RuRhAl (Pmmm)

The starting structure is that of Al2Cu (P4/mmm), with half of the Al replaced by Ru and Cu replaced by Rh in one ordered arrangement.

Method
The geometry is from PBEsol (VASP, 500 eV cutoff) under symmetry constraints. Single-point runs followed with r2SCAN (VASP). Values from the machine-learned potential SevenNet-0 follow a separate relaxation.

Computing times, on virtual CPUs of a shared server
Method | k-points | One run
PBEsol (VASP) | 13×8×9 | 2.1 min on 1 CPU
r2SCAN (VASP) | 13×8×9 | 6.3 min on 2 CPUs
SevenNet-0 | n/a | under 1 s on 1 CPU
One run is the wall time to compute the 3-atom cell from scratch, at fixed geometry with those k-points, plus any analysis of its bands, orbitals and charges, which differs between methods.

A machine-learned potential finds that this structure, once disturbed, distorts and gains at least 403 meV per atom. The density of states is a broadened average over interpolated bands, and can be 20% or more from the value at the Fermi level itself. Bulk RuRhAl was computed with parallel spins. At its relaxed geometry under PBEsol, the lower of two antiparallel starts ends within 15 meV per magnetic atom, so the true order is left open.

Structure
data_RuRhAl
_symmetry_space_group_name_H-M 'Pmmm'
_symmetry_Int_Tables_number 47
_cell_length_a 2.702
_cell_length_b 4.106
_cell_length_c 4.42
_cell_angle_alpha 90
_cell_angle_beta 90
_cell_angle_gamma 90
loop_
_atom_site_label
_atom_site_fract_x
_atom_site_fract_y
_atom_site_fract_z
Al1 0.5 0.5 0
Ru1 0.5 0 0.5
Rh1 0 0 0

Properties
Property | Method and value
Formation energy (eV/atom) | PBEsol gives 0.234, SevenNet-0 gives 0.081
Spin moment per atom (μB) | PBEsol gives 0.17, r2SCAN gives 0.00
Volume per atom (Å³) | PBEsol gives 16.34, SevenNet-0 gives 17.18
Bulk modulus (GPa) | SevenNet-0 gives 191
Density of states at E_F (states/eV per atom) | PBEsol gives 1.26, r2SCAN gives 1.23

It has no band gap in PBEsol, and the states at the Fermi level are mainly Ru d and Rh d.

Stability
At 0 K, SevenNet-0 finds it unstable, with imaginary vibration at the zone centre (down to 137i cm⁻¹). In PBEsol it is unstable against its elements.